Computed properties of HfZr3Se6Te2 (P3m1)

The starting structure is that of ZrSe2 (P-3m1), with 1/4 of the Zr replaced by Hf and 1/4 of the Se replaced by Te in one ordered arrangement.

Structure relaxed by r2SCAN+D3(BJ) in the program VASP. Also run on that structure: the hybrid HSE06+D3(BJ) (VASP) and TPSS (VASP). Relaxed separately: rev-vdW-DF2 (VASP).

Computing times, on virtual CPUs of a shared Intel Xeon server
Method | k-points | One run
r2SCAN+D3(BJ) (VASP) | 9×9×1 | not given
r2SCAN+D3(BJ) (GPAW) | 9×9×1 | 5.5 min on 4 CPUs
rev-vdW-DF2 (VASP) | 9×9×1 | not given
r2SCAN-L (VASP) | 9×9×1 | not given
TPSS (VASP) | 9×9×1 | not given
HSE06+D3(BJ) (VASP) | 8×8×1 | not given
N12-SX (VASP) | 8×8×1 | not given
One run is the wall time to compute the 12-atom cell from scratch, at fixed geometry with those k-points, plus any analysis of its bands, orbitals and charges, which differs between methods. HSE06+D3(BJ) (VASP) takes its exact exchange from every second k-point along each axis. N12-SX (VASP) takes its exact exchange from every second k-point along each axis.

HSE06+D3(BJ) tends to make a metal's bands too wide and its moments too large, so a GGA is often nearer to measurement. The density of states is a broadened average over interpolated bands, and can be 20% or more from the value at the Fermi level itself.

Method | Formation energy (eV/atom) | Volume per atom (Å³) | Density of states within 0.4 eV of E_F (states/eV per atom)
r2SCAN+D3(BJ) | −1.433 | 26.74 | 0.18
HSE06+D3(BJ) | n/a | n/a | 0.12
rev-vdW-DF2 | −1.234 | 26.29 | 0.24
TPSS | n/a | n/a | 0.22

It has no band gap in r2SCAN+D3(BJ). It has none in HSE06+D3(BJ) or N12-SX either.

The crystal is trigonal, P3m1 (No. 156), with a = 3.822 Å, c = 25.370 Å. Its sites are Se 1b (1/3, 2/3, 0.0548), 1b (1/3, 2/3, 0.3111), 1c (2/3, 1/3, 0.6904), 1b (1/3, 2/3, 0.5709), 1c (2/3, 1/3, 0.9324), 1b (1/3, 2/3, 0.8127); Zr 1a (0, 0, 0.9935), 1a (0, 0, 0.5119), 1a (0, 0, 0.7516); Te 1c (2/3, 1/3, 0.1803), 1c (2/3, 1/3, 0.4374); Hf 1a (0, 0, 0.2529).